Relaxed structures: Zn2SnGeO6

In Zn2SnGeO6, every Zn atom was replaced by Mg, Cu or Cd. Each began in the structure of Zn2SnGeO6, and the atoms and the lattice relaxed within its symmetry.

Cu2SnGeO6 (R3), spin-polarized, unstable to distortion according to a learned potential, relaxed in LDA (GPAW):
{"group": "R3", "cell": {"a": 5.098, "c": 13.545}, "sites": [["Cu", "3a", 0, 0, 0.3588], ["Cu", "3a", 0, 0, 0.6405], ["Ge", "3a", 0, 0, 0.1511], ["O", "9b", 0.0043, 0.2914, 0.2467], ["O", "9b", 0.0052, 0.6402, 0.4193], ["Sn", "3a", 0, 0, 0.8517]]}

Cd2SnGeO6 (R3), relaxed in LDA (GPAW) (doubtful: the result may have an error that comes from the set-up or the analysis):
{"group": "R3", "cell": {"a": 5.262, "c": 14.654}, "sites": [["Cd", "3a", 0, 0, 0.3684], ["Cd", "3a", 0, 0, 0.634], ["Ge", "3a", 0, 0, 0.1569], ["O", "9b", 0.0529, 0.7171, 0.7578], ["O", "9b", 0.0593, 0.3695, 0.9074], ["Sn", "3a", 0, 0, 0.8452]]}

Cd2SnGeO6 (R3), held on the lattice of Zn2SnGeO6, relaxed in LDA (GPAW) (doubtful: the result may have an error that comes from the set-up or the analysis):
{"group": "R3", "cell": {"a": 5.101, "c": 13.633}, "sites": [["Cd", "3a", 0, 0, 0.3767], ["Cd", "3a", 0, 0, 0.6291], ["Ge", "3a", 0, 0, 0.1555], ["O", "9b", 0.0601, 0.7248, 0.7524], ["O", "9b", 0.0649, 0.3711, 0.9114], ["Sn", "3a", 0, 0, 0.8474]]}
